Computed properties of Mn3Co3Pt2 (P4mm)

The starting structure is that of Fe3Pt (Pm-3m), with Fe replaced by equal parts of Mn and Co in one ordered arrangement.

How was it computed?
Structure relaxed by PBE in a DFT program. Also run on that structure: r2SCAN. Relaxed separately: the machine-learned potential PET-OMat-S.

Computing times, on virtual CPUs of a shared Intel Xeon (Granite Rapids) server
Method | k-points | One run
PBE | 9×9×5 | 3.5 min on 2 CPUs
r2SCAN | 9×9×5 | 6.5 min on 1 CPU
PET-OMat-S | n/a | under 1 s on 1 CPU
One run is the wall time to compute the 8-atom cell from scratch, at fixed geometry with those k-points, plus any analysis of its bands, orbitals and charges, which differs between methods.

The formation energy's elemental references include antiferromagnetic fcc Mn. Bulk Mn3Co3Pt2 was computed with parallel spins. At its relaxed geometry under PBE, the lower of two antiparallel starts ends about 95 meV per magnetic atom lower, so the moment, gap and stability given are not the ground state's.

Where are the atoms?
The crystal is tetragonal (P4mm). Its primitive cell in JSON:
{"lattice_angstrom": [[2.6799, 0.0, 2.6799], [2.6799, 0.0, -2.6799], [0.0, 7.4436, 0.0]], "species": ["Mn", "Mn", "Mn", "Co", "Co", "Co", "Pt", "Pt"], "fractional": [[0.5, 0.5, 0.0227], [0.5, 0.0, 0.7422], [0.0, 0.5, 0.7422], [0.5, 0.0, 0.2604], [0.0, 0.5, 0.2604], [0.5, 0.5, 0.4764], [0.0, 0.0, 0.0031], [0.0, 0.0, 0.4926]]}

What does the calculation predict?
Method | Formation energy (eV/atom) | Spin moment per atom (μB) | Volume per atom (Å³) | Bulk modulus (GPa)
PBE | −0.049 | 2.06 | 13.36 | n/a
PET-OMat-S | −0.094 | n/a | 13.16 | 149
r2SCAN | n/a | 2.26 | n/a | n/a

It has no band gap in PBE, and the states at the Fermi level are mainly Co d and Mn d.

What is known of its stability?
At 0 K, PET-OMat-S finds no imaginary vibration in a supercell of 32 atoms.